Relaxed structures: ScZnInO4

In ScZnInO4, one Zn atom in 4 was replaced by Ga or Au. All runs used one cell of 28 atoms, in which the atoms and the lattice relaxed.

Ga substituting for Zn in ScZnInO4 (R3m), 1 in 4, spin-polarized, relaxed in PBEsol (Quantum ESPRESSO):
{"group": "R3m", "cell": {"a": 6.798, "c": 26.474}, "sites": [["Ga", "3a", 0, 0, 0.2213], ["In", "3a", 0, 0, 0.9995], ["In", "9b", 0.168, 0.3361, 0.3335], ["O", "3a", 0, 0, 0.1209], ["O", "3a", 0, 0, 0.2927], ["O", "3a", 0, 0, 0.7089], ["O", "3a", 0, 0, 0.8676], ["O", "9b", 0.0015, 0.5008, 0.2953], ["O", "9b", 0.0021, 0.5011, 0.1238], ["O", "9b", 0.0189, 0.5094, 0.8683], ["O", "9b", 0.1685, 0.337, 0.0404], ["Sc", "3a", 0, 0, 0.7874], ["Sc", "9b", 0.1667, 0.3333, 0.1181], ["Zn", "9b", 0.1686, 0.3373, 0.5545]]}

Au substituting for Zn in ScZnInO4 (R3m), 1 in 4, spin-polarized, relaxed in PBEsol (Quantum ESPRESSO):
28
Lattice="-3.3785 5.9319 -0.0409 -3.4479 -5.9719 0 0.0758 3.9375 8.78" pbc="T T T"
In -1.736 -2.982 0.004
In -3.417 -0.025 0.054
In -0.029 0.013 0.065
In -1.69 2.967 0.054
O -5.116 1.003 1.046
O -3.43 3.924 1.046
O -3.441 -1.998 1.061
O -1.701 0.979 1.093
O -3.431 -0.017 3.127
Sc -5.113 0.994 3.126
O -5.14 2.964 3.115
O -1.703 2.975 3.127
Sc -3.42 3.926 3.126
Sc -3.461 -1.986 3.158
Sc -1.721 0.99 3.239
O -3.356 5.915 3.151
O -1.877 1.08 5.227
O -3.481 -1.975 5.297
O -4.98 1.18 5.279
O -3.514 3.718 5.279
Au -2.832 5.613 5.64
Zn -3.365 0.001 5.859
Zn -1.686 2.909 5.859
Zn -5.24 3.022 5.914
O -3.368 -0.05 7.82
O -1.644 2.936 7.82
O -3.276 5.869 7.788
O -5.089 2.935 7.854
